Relaxed structures from a DFT study of Y on Si's site in SiO2 (P3221)

They can include metastable forms and reference structures, such as a clean host or a free molecule. Learned potentials proposed many of the starting structures, and made any amorphous part.

A periodic cell (O48Si23Y, charge -1), relaxed in r2SCAN:
72
Lattice="-4.9196 -8.521 0 -9.8392 0 0 0 0 -10.8317" pbc="T T T"
Si -13.402 -6.22 -10.802
Si -6.15 -1.979 -10.766
O -9.503 -2.047 -10.391
O -11.887 -5.949 -10.315
O -6.956 -5.941 -10.181
O -4.675 -1.722 -10.16
O -2.199 -2.542 -9.762
O -9.405 -6.692 -9.702
O -7.123 -2.561 -9.609
O -4.5 -6.626 -9.539
Si -10.93 -6.641 -9.177
Si -8.67 -2.536 -9.086
Si -3.611 -2.216 -9.053
Si -5.987 -6.371 -8.942
O -11.445 -8.088 -8.841
O -9.159 -4.012 -8.599
O -6.49 -7.77 -8.32
O -4.119 -3.548 -8.31
O -3.432 -1.059 -7.957
O -8.966 -1.575 -7.876
O -10.972 -5.677 -7.844
O -6.022 -5.209 -7.813
Si -10.034 -4.473 -7.307
Si -7.401 -8.52 -7.222
Y -7.781 -0.004 -7.222
Si -5.115 -4.047 -7.134
O -4.035 -6.942 -6.578
O -10.94 -3.308 -6.631
O -6.051 -2.84 -6.598
O -8.353 -7.46 -6.489
O -9.042 -4.973 -6.128
O -1.573 -0.748 -6.121
O -4.246 -4.511 -5.84
O -6.525 -0.431 -5.599
Si -10.906 -2.147 -5.5
Si -8.532 -6.306 -5.389
Si -3.748 -5.988 -5.36
Si -6.009 -1.878 -5.263
O -9.419 -1.893 -4.905
O -12.043 -5.961 -4.832
O -7.119 -5.984 -4.681
O -4.485 -1.827 -4.737
O -9.595 -6.802 -4.282
O -2.035 -2.58 -4.262
O -4.585 -6.485 -4.059
O -6.968 -2.572 -4.127
Si -11.069 -6.544 -3.676
Si -8.483 -2.3 -3.64
Si -3.485 -2.319 -3.589
Si -6.087 -6.418 -3.519
O -9.066 -3.662 -3.012
O -11.621 -7.867 -2.946
O -6.496 -7.868 -2.948
O -4.076 -3.645 -2.882
O -10.927 -5.445 -2.498
O -3.405 -1.157 -2.462
O -8.552 -1.126 -2.519
O -6.104 -5.314 -2.342
Si -9.999 -4.305 -1.865
Si -7.631 -0.001 -1.805
Si -2.505 0 -1.803
Si -5.078 -4.217 -1.747
O -11.028 -3.208 -1.273
O -13.469 -7.394 -1.092
O -8.327 -7.365 -1.146
O -6.007 -3.077 -1.113
O -8.997 -4.877 -0.729
O -6.704 -0.657 -0.664
O -1.578 -0.654 -0.658
O -4.147 -4.859 -0.599
Si -11.008 -2.107 -0.094
Si -8.407 -6.202 -0.02

A periodic cell (O48Si23Y, charge +1), relaxed in r2SCAN:
72
Lattice="-4.9196 -8.521 0 -9.8392 0 0 0 0 -10.8317" pbc="T T T"
Si -8.584 -6.48 -10.811
Si -10.931 -1.925 -10.751
O -11.917 -5.787 -10.253
O -7.156 -6.193 -10.101
O -7.419 -2.842 -10.095
O -2.385 -2.476 -9.984
O -4.967 -1.857 -9.919
O -9.638 -6.975 -9.704
O -9.723 -1.641 -9.66
O -4.565 -6.493 -9.59
Si -11.13 -6.69 -9.125
Si -3.649 -2.141 -9.055
Si -6.052 -6.173 -8.98
Si -8.566 -2.699 -8.979
O -12.014 -7.973 -8.842
O -9.308 -4.089 -8.643
O -3.283 -0.813 -8.194
O -6.025 -4.86 -8.055
O -3.83 -3.405 -8.067
Y -13.82 -8.516 -8.027
O -6.233 -7.498 -8.01
O -11.006 -5.812 -7.75
O -8.157 -1.923 -7.659
Si -10.015 -4.637 -7.279
Si -7.268 -8.507 -7.206
Si -4.921 -4.106 -7.111
O -10.818 -3.489 -6.477
O -1.183 -0.901 -6.515
O -4.121 -5.356 -6.345
O -8.871 -5.205 -6.296
O -5.67 -2.913 -6.297
O -8.176 -7.743 -6.149
O -12.938 -8.007 -5.934
O -6.611 -0.037 -5.931
Si -1.308 -2.233 -5.545
Si -6.318 -1.688 -5.408
Si -13.238 -6.389 -5.307
Si -8.366 -6.361 -5.317
O -2.827 -2.301 -5.019
O -11.835 -5.881 -4.763
O -6.912 -5.928 -4.761
O -7.661 -2.221 -4.753
O -10.201 -2.034 -4.273
O -5.16 -1.398 -4.309
O -4.475 -6.738 -4.173
O -9.393 -6.643 -4.107
Si -3.828 -2.138 -3.754
Si -5.958 -6.469 -3.571
Si -8.748 -2.169 -3.582
Si -10.873 -6.355 -3.531
O -4.158 -3.626 -3.189
O -6.537 -7.851 -3.007
O -11.49 -7.659 -2.824
O -8.702 -3.576 -2.793
O -8.503 -0.922 -2.59
O -10.848 -5.114 -2.505
O -3.207 -1.304 -2.525
O -5.913 -5.39 -2.385
Si -4.991 -4.161 -1.901
Si -12.49 -8.396 -1.789
Si -2.448 -0.06 -1.84
Si -9.751 -4.215 -1.738
O -5.873 -2.952 -1.337
O -8.43 -7.599 -1.132
O -13.429 -7.284 -1.071
O -10.477 -2.999 -0.994
O -8.985 -5.098 -0.663
O -4.061 -4.704 -0.693
O -1.429 -0.541 -0.667
O -6.732 -0.634 -0.643
Si -6.244 -2.052 -0.052
Si -3.544 -6.064 -0.012

A periodic cell (O48Si23Y, charge +1, atomic moments summing to 1.7 μB), relaxed in r2SCAN:
72
Lattice="-4.9196 -8.521 0 -9.8392 0 0 0 0 -10.8317" pbc="T T T"
Si -13.434 -6.235 -10.803
Si -6.13 -1.976 -10.8
O -9.521 -2.052 -10.412
O -11.901 -6.038 -10.302
O -6.943 -5.948 -10.188
O -4.68 -1.694 -10.162
O -2.204 -2.55 -9.765
O -9.385 -6.692 -9.685
O -7.111 -2.587 -9.646
O -4.486 -6.651 -9.505
Si -10.892 -6.598 -9.164
Si -8.654 -2.612 -9.171
Si -3.616 -2.209 -9.061
Si -5.996 -6.39 -8.944
O -11.407 -8.075 -8.753
O -9.131 -4.029 -8.559
O -6.48 -7.791 -8.315
O -4.138 -3.553 -8.346
O -9.016 -1.566 -8.006
O -3.444 -1.07 -7.944
O -10.987 -5.658 -7.833
O -6.017 -5.239 -7.8
Si -10.038 -4.462 -7.268
Si -5.112 -4.06 -7.17
Y -7.886 -0.018 -7.206
Si -2.494 -0.001 -7.219
O -10.938 -3.277 -6.64
O -6.058 -2.853 -6.616
O -8.369 -7.455 -6.497
O -4.049 -6.939 -6.477
O -9.067 -4.973 -6.092
O -1.56 -0.726 -6.118
O -4.217 -4.488 -5.87
O -6.47 -0.447 -5.669
Si -10.911 -2.128 -5.494
Si -8.538 -6.316 -5.378
Si -3.725 -5.912 -5.287
Si -5.957 -1.929 -5.275
O -9.392 -1.873 -4.948
O -12.024 -5.932 -4.796
O -4.451 -1.836 -4.753
O -7.123 -5.973 -4.682
O -9.595 -6.833 -4.274
O -2.007 -2.569 -4.242
O -4.599 -6.484 -4.056
O -6.973 -2.494 -4.145
Si -11.048 -6.546 -3.642
Si -8.505 -2.291 -3.643
Si -3.461 -2.322 -3.574
Si -6.119 -6.423 -3.508
O -11.652 -7.883 -2.973
O -6.513 -7.878 -2.958
O -9.055 -3.667 -3.024
O -4.057 -3.669 -2.908
O -10.9 -5.47 -2.453
O -8.571 -1.129 -2.516
O -3.425 -1.165 -2.447
O -6.085 -5.319 -2.336
Si -9.978 -4.302 -1.858
Si -7.446 -8.515 -1.805
Si -5.055 -4.217 -1.753
Si -7.652 0 -1.806
O -11.015 -3.199 -1.288
O -8.347 -7.346 -1.164
O -5.982 -3.051 -1.159
O -13.496 -7.394 -1.101
O -8.992 -4.848 -0.69
O -4.141 -4.854 -0.582
O -6.734 -0.638 -0.636
O -1.599 -0.638 -0.65
Si -11.048 -2.098 -0.113
Si -8.393 -6.198 -0.028

A periodic cell (O48Si23Y, charge +3), relaxed in r2SCAN:
72
Lattice="-4.9196 -8.521 0 -9.8392 0 0 0 0 -10.8317" pbc="T T T"
Si -6.067 -1.998 -10.77
Si -1.27 -1.919 -10.725
O -7.201 -5.821 -10.375
O -12.012 -5.937 -10.063
O -4.627 -1.798 -10.081
O -9.638 -1.555 -10.065
O -4.706 -6.551 -9.852
O -9.522 -6.769 -9.703
O -7.124 -2.208 -9.537
O -2.157 -2.348 -9.429
Si -6.165 -6.31 -9.252
Si -10.935 -6.423 -8.994
Si -8.578 -2.003 -8.96
Si -3.651 -2.156 -8.869
O -6.61 -7.72 -8.562
O -11.322 -7.786 -8.191
O -6.13 -5.189 -8.078
O -9.019 -3.246 -8.097
O -4.131 -3.43 -8.028
O -10.689 -5.296 -7.854
O -3.659 -0.877 -7.78
Si -7.382 -8.358 -7.336
O -13.465 -8.057 -7.303
O -8.637 -0.863 -7.333
Si -4.961 -4.517 -7.208
Si -9.935 -4.106 -7.095
O -3.923 -5.691 -6.757
O -8.316 -7.242 -6.552
O -6.664 -1.602 -6.552
Y -10.354 -8.368 -6.383
O -11.004 -3.146 -6.392
O -1.483 -0.53 -6.278
O -8.93 -4.718 -5.971
O -5.586 -3.928 -5.848
Si -13.507 -6.868 -5.741
Si -8.43 -6.097 -5.353
Si -1.191 -1.874 -5.4
Si -6.197 -2.548 -5.318
O -11.979 -6.855 -5.175
O -4.916 -1.594 -4.783
O -9.607 -1.621 -4.694
O -7.071 -5.991 -4.577
O -4.684 -7.031 -4.539
O -9.64 -6.805 -4.484
O -2.373 -2.183 -4.365
O -7.245 -2.703 -4.138
Si -11.082 -6.613 -3.717
Si -5.97 -6.631 -3.581
Si -3.793 -2.069 -3.636
Si -8.667 -2.235 -3.523
O -11.43 -7.958 -2.951
O -9.358 -3.56 -2.955
O -4.316 -3.461 -3.049
O -6.52 -7.999 -2.948
O -11.202 -5.302 -2.786
O -3.702 -0.999 -2.456
O -5.69 -5.541 -2.442
O -8.456 -1.123 -2.38
Si -10.32 -4.224 -1.86
Si -7.575 -8.48 -1.808
Si -5.008 -4.221 -1.795
Si -7.47 -0.006 -1.763
O -8.496 -7.257 -1.322
O -13.24 -7.305 -1.162
O -6.028 -3.239 -0.989
O -11.121 -3.075 -1.04
O -9.434 -4.944 -0.732
O -3.884 -4.729 -0.75
O -6.495 -0.634 -0.657
O -1.846 -0.575 -0.56
Si -8.654 -6.205 -0.128
Si -13.379 -6.143 -0.053

A periodic cell (O48Si23Y, atomic moments summing to 0.8 μB), relaxed in r2SCAN:
72
Lattice="-4.9196 -8.521 0 -9.8392 0 0 0 0 -10.8317" pbc="T T T"
Si -13.408 -6.217 -10.811
Si -6.134 -1.956 -10.775
O -9.497 -2.111 -10.425
O -11.876 -5.991 -10.335
O -6.937 -5.938 -10.181
O -4.667 -1.67 -10.171
O -2.199 -2.545 -9.777
O -9.38 -6.693 -9.697
O -7.097 -2.542 -9.602
O -4.47 -6.621 -9.515
Si -10.899 -6.61 -9.187
Si -8.649 -2.568 -9.131
Si -3.607 -2.192 -9.071
Si -5.975 -6.375 -8.944
O -11.428 -8.063 -8.8
O -9.091 -4.005 -8.525
O -6.458 -7.779 -8.319
O -4.144 -3.524 -8.348
O -9.017 -1.525 -7.98
O -3.418 -1.052 -7.96
O -10.971 -5.646 -7.865
O -6.003 -5.224 -7.803
Si -10.027 -4.466 -7.271
Y -12.754 -8.513 -7.222
Si -7.387 -8.514 -7.223
Si -5.1 -4.047 -7.158
O -10.935 -3.287 -6.639
O -6.052 -2.867 -6.58
O -8.337 -7.444 -6.501
O -4.096 -6.979 -6.468
O -9.08 -4.987 -6.076
O -1.562 -0.737 -6.114
O -4.175 -4.505 -5.894
O -6.516 -0.449 -5.651
Si -10.911 -2.14 -5.493
Si -8.527 -6.324 -5.37
Si -3.729 -5.948 -5.306
Si -5.988 -1.9 -5.26
O -9.407 -1.894 -4.923
O -12.013 -5.982 -4.839
O -7.117 -5.976 -4.667
O -4.473 -1.811 -4.735
O -9.581 -6.86 -4.272
O -2.032 -2.586 -4.258
O -6.969 -2.523 -4.117
O -4.576 -6.415 -4.014
Si -11.048 -6.571 -3.668
Si -8.497 -2.298 -3.634
Si -3.478 -2.317 -3.58
Si -6.097 -6.402 -3.493
O -11.645 -7.893 -2.967
O -6.476 -7.87 -2.952
O -9.059 -3.672 -3.016
O -4.092 -3.647 -2.899
O -10.906 -5.475 -2.494
O -8.578 -1.131 -2.508
O -3.39 -1.163 -2.45
O -6.12 -5.306 -2.31
Si -9.99 -4.319 -1.868
Si -7.655 0 -1.806
Si -2.484 -0.002 -1.805
Si -5.078 -4.207 -1.741
O -11.037 -3.227 -1.293
O -8.305 -7.364 -1.15
O -13.49 -7.384 -1.103
O -5.996 -3.053 -1.116
O -8.998 -4.876 -0.714
O -1.55 -0.657 -0.662
O -4.139 -4.845 -0.593
O -6.732 -0.634 -0.642
Si -11.017 -2.125 -0.118
Si -8.384 -6.203 -0.028

A periodic cell (O48Si23Y, charge +2, atomic moments summing to 0.8 μB), relaxed in r2SCAN:
72
Lattice="-4.9196 -8.521 0 -9.8392 0 0 0 0 -10.8317" pbc="T T T"
Si -1.102 -1.904 -10.752
O -7.129 -6.154 -10.167
O -11.957 -5.933 -10.196
O -7.406 -2.846 -10.123
O -2.36 -2.481 -9.945
O -4.959 -1.857 -9.919
O -9.578 -6.968 -9.677
O -9.716 -1.608 -9.662
O -4.575 -6.566 -9.568
Si -11.024 -6.647 -9.071
Si -6.077 -6.188 -8.999
Si -8.553 -2.676 -9.022
Si -3.651 -2.171 -9.043
O -11.978 -7.962 -8.802
O -9.289 -4.049 -8.618
O -6.305 -7.525 -8.059
O -6.042 -4.891 -8.062
O -3.839 -3.462 -8.095
O -3.333 -0.863 -8.133
Y -13.971 -8.518 -7.963
O -10.957 -5.786 -7.714
O -8.123 -1.837 -7.728
Si -7.319 -8.508 -7.192
Si -9.974 -4.585 -7.239
Si -4.928 -4.146 -7.127
O -10.811 -3.444 -6.48
O -1.181 -0.867 -6.514
O -4.125 -5.386 -6.352
O -8.841 -5.153 -6.258
O -5.681 -2.934 -6.341
O -8.211 -7.707 -6.155
O -12.927 -8.022 -5.959
O -6.618 -0.039 -6.03
Si -1.32 -2.203 -5.529
Si -6.318 -1.723 -5.441
Si -13.235 -6.396 -5.3
Si -8.352 -6.334 -5.291
O -2.841 -2.267 -5.015
O -11.823 -5.895 -4.776
O -6.884 -5.933 -4.753
O -7.683 -2.213 -4.801
O -10.202 -2.006 -4.268
O -5.188 -1.415 -4.326
O -4.459 -6.771 -4.167
O -9.383 -6.62 -4.089
Si -3.845 -2.132 -3.747
Si -5.94 -6.486 -3.562
Si -8.744 -2.172 -3.594
Si -10.867 -6.341 -3.525
O -4.131 -3.634 -3.186
O -6.532 -7.864 -3.005
O -11.475 -7.648 -2.815
O -8.704 -3.579 -2.801
O -8.462 -0.94 -2.6
O -10.869 -5.094 -2.505
O -3.248 -1.287 -2.516
O -5.88 -5.412 -2.37
Si -4.959 -4.179 -1.899
Si -12.469 -8.409 -1.797
Si -2.469 -0.049 -1.844
Si -9.768 -4.193 -1.747
O -5.836 -2.961 -1.347
O -8.454 -7.568 -1.162
O -13.446 -7.329 -1.073
O -10.487 -2.971 -1.004
O -4.044 -4.735 -0.668
O -9.035 -5.072 -0.635
O -6.716 -0.629 -0.627
O -1.477 -0.52 -0.644
Si -6.219 -2.061 -0.072
Si -8.566 -6.455 -0.01
Si -3.591 -6.126 -0.015

A periodic cell (O48Si23Y, charge +1), relaxed in r2SCAN:
72
Lattice="-4.9196 -8.521 0 -9.8392 0 0 0 0 -10.8317" pbc="T T T"
Si -10.899 -2.015 -10.638
O -4.619 -1.762 -10.26
O -7.08 -6.012 -10.181
O -11.908 -5.625 -10.228
O -9.567 -6.808 -9.732
O -4.508 -6.545 -9.686
O -9.516 -1.747 -9.68
O -7.004 -2.637 -9.642
O -2.171 -2.494 -9.581
Si -11.054 -6.531 -9.139
Si -6.015 -6.349 -9.078
Si -3.65 -2.149 -9.032
O -11.889 -7.85 -8.888
Si -8.384 -2.681 -8.886
O -9.024 -4.064 -8.453
O -6.301 -7.822 -8.404
O -4.22 -3.395 -8.201
O -3.54 -0.864 -8.065
Y -13.707 -8.313 -8.043
O -5.911 -5.336 -7.856
O -10.899 -5.67 -7.758
Si -7.407 -8.444 -7.325
O -8.165 -1.92 -7.34
Si -9.967 -4.508 -7.17
Si -4.961 -4.279 -7.08
O -6.909 -1.22 -6.918
O -8.243 -7.324 -6.564
O -10.804 -3.237 -6.646
O -1.496 -0.74 -6.367
O -13.628 -7.498 -6.208
O -6.011 -3.482 -6.176
O -3.871 -4.917 -6.107
O -8.997 -4.937 -5.957
Si -6.294 -2.058 -5.536
Si -1.285 -2.112 -5.536
Si -13.348 -6.258 -5.266
Si -8.38 -6.286 -5.327
O -4.946 -1.442 -4.869
O -11.811 -6.097 -4.785
O -6.909 -6.066 -4.723
O -2.592 -2.521 -4.713
O -9.942 -1.788 -4.521
O -7.38 -2.145 -4.397
O -9.368 -6.821 -4.161
O -4.418 -6.439 -3.932
Si -3.857 -2.108 -3.814
Si -10.85 -6.529 -3.568
Si -5.958 -6.471 -3.478
Si -8.723 -2.091 -3.535
O -4.455 -3.459 -3.156
O -11.402 -7.876 -2.865
O -6.4 -7.908 -2.893
O -8.944 -3.532 -2.86
O -3.391 -1.14 -2.601
O -10.828 -5.325 -2.474
O -8.582 -0.936 -2.416
O -6.115 -5.363 -2.312
Si -5.173 -4.136 -1.873
Si -12.454 -8.412 -1.765
Si -9.864 -4.251 -1.756
Si -2.461 -0.073 -1.811
O -6.12 -3.027 -1.205
O -8.359 -7.506 -1.133
O -13.278 -7.18 -1.128
O -10.673 -3.129 -0.927
O -8.923 -4.962 -0.682
O -4.111 -4.659 -0.748
O -1.55 -0.688 -0.59
O -6.732 -0.609 -0.56
Si -3.491 -5.979 -0.065
Si -8.513 -6.354 -0.023
Si -6.104 -1.969 -0.005

A periodic cell (O48Si23Y, charge +1), relaxed in r2SCAN:
72
Lattice="-4.9196 -8.521 0 -9.8392 0 0 0 0 -10.8317" pbc="T T T"
Si -6.022 -2.211 -10.815
Si -13.481 -6.371 -10.734
Si -8.775 -6.402 -10.664
O -9.411 -1.839 -10.357
O -4.553 -1.881 -10.23
O -5.125 -6.528 -10.125
O -10.038 -7.035 -9.856
O -2.032 -2.622 -9.846
O -7.047 -2.534 -9.621
O -12.473 -6.484 -9.484
O -7.626 -6.281 -9.537
Si -8.566 -2.397 -9.085
Si -3.424 -2.234 -9.145
Si -6.154 -6.35 -8.927
Si -11.141 -6.889 -8.659
O -9.179 -3.827 -8.581
O -3.841 -3.486 -8.223
O -3.233 -0.908 -8.219
O -6.083 -7.702 -7.963
O -5.892 -5.1 -7.953
O -11.047 -8.415 -7.857
O -8.712 -1.403 -7.86
O -10.744 -5.719 -7.649
Si -7.361 -8.453 -7.257
Si -9.921 -4.395 -7.273
Si -5.01 -3.967 -7.226
O -5.94 -2.692 -6.867
O -13.257 -6.664 -6.81
O -10.951 -3.335 -6.576
O -8.293 -7.372 -6.549
O -6.564 -0.126 -6.448
Y -9.121 -0.043 -6.446
O -8.85 -4.804 -6.12
O -1.599 -0.783 -6.134
O -4.38 -4.456 -5.801
Si -6.066 -1.597 -5.716
Si -3.645 -5.859 -5.461
Si -8.511 -6.219 -5.423
Si -1.316 -2.241 -5.432
O -4.73 -1.492 -4.819
O -7.274 -1.961 -4.698
O -9.739 -1.856 -4.727
O -4.711 -6.866 -4.606
O -7.158 -5.97 -4.585
O -9.716 -6.743 -4.5
O -12.182 -5.716 -4.53
O -2.413 -2.579 -4.351
Si -8.525 -2.215 -3.684
Si -6.016 -6.595 -3.635
Si -11.041 -6.443 -3.636
Si -3.801 -2.142 -3.641
O -6.56 -7.975 -3.018
O -11.568 -7.838 -3.01
O -8.727 -3.656 -2.971
O -4.359 -3.475 -2.951
O -8.5 -1.079 -2.553
O -10.659 -5.429 -2.462
O -3.584 -1.052 -2.481
O -5.629 -5.637 -2.419
Si -7.499 -8.512 -1.801
Si -9.746 -4.283 -1.821
Si -7.447 -0.086 -1.822
Si -4.864 -4.397 -1.73
O -10.738 -3.09 -1.381
O -8.351 -7.363 -1.064
O -13.192 -7.558 -0.943
O -5.933 -3.556 -0.876
O -6.457 -0.957 -0.902
O -3.679 -4.973 -0.758
O -1.628 -0.664 -0.696
O -9.021 -4.941 -0.524
Si -10.87 -2.053 -0.153

A periodic cell (O108Si53Y, charge -1), relaxed in r2SCAN:
162
Lattice="7.3794 -4.2605 -10.8317 0 8.521 -10.8317 7.3794 4.2605 10.8317" pbc="T T T"
O 8.251 5.811 -17.338
O 5.806 3.558 -16.934
Si 6.339 2.166 -16.321
O 7.822 2.393 -15.708
O 7.726 6.316 -14.813
Si 8.769 1.944 -14.461
Si 11.092 6.325 -14.503
Si 6.207 6.384 -14.306
O 8.141 0.618 -13.79
O 10.593 4.963 -13.809
O 5.736 4.966 -13.71
O 8.775 3.125 -13.351
O 11.17 7.449 -13.331
O 6.148 7.517 -13.154
Si 9.681 4.28 -12.677
Si 7.201 0 -12.637
Si 4.791 4.266 -12.607
O 6.256 1.131 -11.981
O 8.73 5.383 -11.982
O 3.79 5.332 -11.938
O 13.119 7.816 -11.565
O 8.142 -0.619 -11.485
O 5.732 3.646 -11.451
O 10.627 3.645 -11.524
O 3.215 7.819 -11.464
O 8.158 7.909 -11.469
Si 6.227 2.254 -10.817
Si 3.714 6.458 -10.768
Si 8.675 6.517 -10.835
O 7.703 2.453 -10.208
O 10.138 6.764 -10.196
O 5.182 6.697 -10.141
O 10.17 1.748 -9.73
O 7.673 6.011 -9.674
O 12.621 5.991 -9.743
O 7.823 -2.391 -9.566
O 5.223 1.799 -9.641
O 2.72 5.933 -9.606
Si 8.732 1.996 -9.051
Si 1.162 5.993 -9.132
Si 11.191 6.281 -9.067
Si 6.34 -2.164 -8.953
Si 3.771 2.037 -8.982
Si 6.227 6.249 -8.999
O 3.328 9.085 -8.78
O 10.691 4.905 -8.395
O 8.229 9.144 -8.389
O 8.233 0.647 -8.329
O 5.736 4.879 -8.305
O 13.187 9.225 -8.34
O 8.799 3.158 -7.93
O 0.867 6.974 -7.938
O 6.348 7.39 -7.866
O 11.315 7.425 -7.936
O 6.318 -1.013 -7.816
O 3.833 3.154 -7.816
Si 9.741 4.273 -7.259
Si 7.228 0.148 -7.159
Si 4.735 4.326 -7.159
Y 2.05 8.521 -7.222
Si 7.286 8.523 -7.22
Si 12.262 8.522 -7.222
O 6.259 1.351 -6.676
O 11.212 1.108 -6.625
O 13.698 5.275 -6.626
O 8.813 5.422 -6.618
O 3.791 5.493 -6.581
O 6.349 9.656 -6.575
O 11.314 9.618 -6.508
O 0.853 3.613 -6.113
O 10.653 3.621 -6.097
O 3.309 -0.644 -6.046
O 8.226 7.899 -6.049
O 5.618 3.74 -5.933
O 8.057 -0.256 -5.825
O 3.326 7.959 -5.661
Si 11.15 2.226 -5.46
Si 3.81 -2.02 -5.375
Si 1.352 2.264 -5.391
Si 6.199 2.339 -5.394
Si 8.791 6.519 -5.432
Si 8.543 -1.73 -5.309
Si 3.836 6.518 -5.302
O 10.099 -1.668 -4.832
O 12.603 2.462 -4.803
O 5.381 6.578 -4.819
O 10.276 6.737 -4.833
O 5.24 -1.729 -4.7
O 2.792 2.512 -4.714
O 7.659 2.566 -4.742
O 5.236 1.716 -4.251
O 10.124 1.747 -4.305
O 12.727 5.979 -4.279
O 5.181 10.347 -4.299
O 7.855 5.965 -4.235
O 10.138 10.277 -4.246
O 2.885 5.864 -4.133
Si 3.8 1.982 -3.563
Si 8.688 2.013 -3.621
Si 13.607 2.007 -3.625
Si 6.363 6.13 -3.643
Si 11.264 6.237 -3.647
Si 8.675 10.526 -3.606
O 8.155 0.646 -2.951
O 13.111 0.614 -2.993
O 5.837 4.751 -3
O 10.714 4.875 -2.977
O 8.158 9.134 -2.972
O 3.247 0.613 -2.92
O 13.634 3.129 -2.462
O 6.37 7.245 -2.479
O 11.313 7.369 -2.496
O 8.73 11.659 -2.457
O 3.929 3.082 -2.385
O 8.843 3.12 -2.45
Si 2.303 -0.019 -1.764
Si 12.172 -0.005 -1.834
Si 7.218 0.069 -1.765
Si 4.866 4.259 -1.806
Si 9.781 4.261 -1.805
Si 7.218 8.451 -1.845
O 6.146 9.524 -1.29
O 3.93 5.437 -1.226
O 8.845 5.403 -1.159
O 1.398 1.136 -1.091
O 11.315 1.153 -1.114
O 6.367 1.273 -1.131
O 8.154 7.877 -0.656
O 10.714 3.646 -0.633
O 5.837 3.768 -0.612
Si 6.209 10.657 -0.138
Si 1.391 2.317 0.019
Si 11.264 2.285 0.038
Si 6.364 2.39 0.032
Si 3.8 6.537 -0.049
Si 8.688 6.509 0.012
O 7.728 10.723 0.368
O 2.886 2.658 0.524
O 7.858 2.551 0.622
O 5.235 6.804 0.641
O 12.728 2.544 0.668
O 10.124 6.777 0.697
O 7.659 5.955 1.133
O 10.278 1.784 1.224
O 5.384 1.945 1.211
Si 3.838 2.004 1.692
Si 8.793 2.002 1.821
Si 6.199 6.183 1.784
O 8.058 8.779 2.215
O 5.619 4.781 2.324
O 10.653 4.902 2.488
O 3.792 3.03 2.971
O 8.812 3.102 3.005
O 6.257 7.173 3.065
Si 7.228 8.375 3.549
Si 4.735 4.197 3.551
Si 9.74 4.249 3.648
O 8.798 5.364 4.321
O 5.734 3.645 4.699
Si 6.227 2.275 5.391
O 7.673 2.511 6.066
O 7.704 6.069 6.6
